Crystal record: Sn2SiTe3S (Cm)

This crystal was derived from Sn2SiSe4 (Cm) by replacing 25% of the Se by S in an ordered pattern, then replacing Se by Te.

Method
The geometry is from HSE06 (VASP, 450 eV cutoff) under symmetry constraints. Single-point runs followed with RPA@r2SCAN (VASP). Values from r2SCAN (VASP) follow a separate relaxation.

Computing times, on virtual CPUs of a shared Intel Xeon server
Method | k-points | One run
HSE06 (VASP) | 3×3×3 | not given
r2SCAN (VASP) | 5×5×5 | not given
GLLB-SC (GPAW) | 5×5×5 | 1.8 min on 2 CPUs
HLE17 (VASP) | 5×5×5 | not given
B3LYP (PySCF) | 3×3×3 | not given
RPA@r2SCAN (VASP) | n/a | not given
One run is the wall time to compute the 7-atom cell from scratch, at fixed geometry with those k-points, plus any analysis of its bands, orbitals and charges, which differs between methods. Semilocal runs correct the energies, forces and stresses of HSE06 (VASP) for a coarse k-mesh, and a single run's time leaves them out. The RPA's time for a cell covers about twenty starts of its program, on the primitive cell and several k-meshes, which count as one run.

A machine-learned potential finds that this structure, once disturbed, distorts and gains at least 14 meV per atom. Spin-orbit coupling is left out of the properties listed below, though the crystal holds Te. The formation energy's elemental references include the S8 molecule. The RPA's numerical error is about 5 meV per atom in a crystal with a clear gap and 15 in one without, or at times three times that, so it doesn't resolve smaller differences. The HSE06 k-mesh is coarse, which can put its gap about 0.05 eV off.

Properties
Property | Method and value
Band gap (eV) | HSE06 gives 1.29, r2SCAN gives 0.94
Formation energy (eV/atom) | HSE06 gives −0.217, r2SCAN gives −0.219, RPA@r2SCAN gives −0.212
Volume per atom (Å³) | HSE06 gives 36.70, r2SCAN gives 36.37
Harmonic-mean electron mass (m_e) | r2SCAN gives 0.586

In HSE06 the gap is indirect; the valence edge is mainly Te p and Sn s. PBEsol in the program VASP disagrees on the band gap, giving 0.15 eV. The hybrid B3LYP in the program PySCF disagrees on the band gap, giving 1.81 eV.

Stability
At 0 K, the machine-learned potential PET-OMat-S finds a vibration that is very soft or unstable.

Structure
The crystal is monoclinic (Cm). Its primitive cell in extended XYZ format, in Å:
7
Lattice="5.2667 -4.1505 0.2483 5.2667 4.1505 0.2483 -3.0927 0 5.73" pbc="T T T"
Si 2.429 0 2.667
S 3.639 0 0.891
Te 3.708 0 4.882
Te 6.589 -1.931 2.914
Te 6.589 1.931 2.914
Sn 5.098 -2.141 0.389
Sn 5.098 2.141 0.389